Relaxed structures: GeP

Sheets with different numbers of (0001) layers were taken from layered GeP, stacked as in the bulk. Each sheet stands free in vacuum, and its atoms and in-plane lattice relaxed.

GeP (R-3m), relaxed in r2SCAN+D3(BJ):
{"group": "R-3m", "cell": {"a": 3.621, "c": 22.924}, "sites": [["Ge", "6c", 0, 0, 0.0533], ["P", "6c", 0, 0, 0.2346]]}

GeP (R-3m), relaxed in rVV10:
{"group": "R-3m", "cell": {"a": 3.699, "c": 22.933}, "sites": [["Ge", "6c", 0, 0, 0.0548], ["P", "6c", 0, 0, 0.2322]]}

A sheet of GeP (R-3m), 1 layer, relaxed in r2SCAN+D3(BJ):
4
Lattice="3.6188 0 0 -1.8094 3.134 0 0 0 17.64" pbc="T T F"
P 0 2.089 6.554
Ge 0 0 7.599
Ge 0 0 10.041
P 1.809 1.045 11.086

A sheet of GeP (R-3m), 1 layer, relaxed in rVV10:
4
Lattice="3.6852 0 0 -1.8426 3.1915 0 0 0 17.64" pbc="T T F"
P 0 2.128 6.5
Ge 0 0 7.569
Ge 0 0 10.071
P 1.843 1.064 11.14

A sheet of GeP (R-3m), 2 layers, relaxed in r2SCAN+D3(BJ):
8
Lattice="3.6196 0 0 -1.8098 3.1346 0 0 0 25.2854" pbc="T T F"
P 0 2.09 6.544
Ge 0 0 7.588
Ge 0 0 10.03
P 1.81 1.045 11.073
P 0 0 14.212
Ge 1.81 1.045 15.255
Ge 1.81 1.045 17.697
P 0 2.09 18.741

A sheet of GeP (R-3m), 2 layers, relaxed in rVV10:
8
Lattice="3.6901 0 0 -1.845 3.1957 0 0 0 25.2854" pbc="T T F"
P 0 2.13 6.469
Ge 0 0 7.537
Ge 0 0 10.04
P 1.845 1.065 11.109
P 0 0 14.176
Ge 1.845 1.065 15.245
Ge 1.845 1.065 17.749
P 0 2.13 18.816

A sheet of GeP (R-3m), 3 layers, relaxed in r2SCAN+D3(BJ):
12
Lattice="3.62 0 0 -1.81 3.135 0 0 0 32.9309" pbc="T T F"
P 0 2.09 6.522
Ge 0 0 7.566
Ge 0 0 10.008
P 1.81 1.045 11.051
P 0 0 14.202
Ge 1.81 1.045 15.245
Ge 1.81 1.045 17.686
P 0 2.09 18.729
P 1.81 1.045 21.88
Ge 0 2.09 22.923
Ge 0 2.09 25.365
P 0 0 26.409

A sheet of GeP (R-3m), 3 layers, relaxed in rVV10:
12
Lattice="3.6938 0 0 -1.8469 3.1989 0 0 0 32.9309" pbc="T T F"
P 0 2.133 6.475
Ge 0 0 7.54
Ge 0 0 10.046
P 1.847 1.066 11.114
P 0 0 14.145
Ge 1.847 1.066 15.211
Ge 1.847 1.066 17.72
P 0 2.133 18.786
P 1.847 1.066 21.817
Ge 0 2.133 22.885
Ge 0 2.133 25.391
P 0 0 26.456

A sheet of GeP (R-3m), 4 layers, relaxed in r2SCAN+D3(BJ):
16
Lattice="3.6202 0 0 -1.8101 3.1352 0 0 0 40.5764" pbc="T T F"
P 0 2.09 6.518
Ge 0 0 7.562
Ge 0 0 10.004
P 1.81 1.045 11.047
P 0 0 14.19
Ge 1.81 1.045 15.233
Ge 1.81 1.045 17.674
P 0 2.09 18.716
P 1.81 1.045 21.86
Ge 0 2.09 22.902
Ge 0 2.09 25.344
P 0 0 26.386
P 0 2.09 29.53
Ge 0 0 30.573
Ge 0 0 33.015
P 1.81 1.045 34.059

A sheet of GeP (R-3m), 4 layers, relaxed in rVV10:
16
Lattice="3.695 0 0 -1.8475 3.1999 0 0 0 40.5764" pbc="T T F"
P 0 2.133 6.469
Ge 0 0 7.535
Ge 0 0 10.04
P 1.847 1.067 11.108
P 0 0 14.141
Ge 1.847 1.067 15.206
Ge 1.847 1.067 17.716
P 0 2.133 18.781
P 1.847 1.067 21.795
Ge 0 2.133 22.861
Ge 0 2.133 25.37
P 0 0 26.436
P 0 2.133 29.469
Ge 0 0 30.536
Ge 0 0 33.042
P 1.847 1.067 34.107
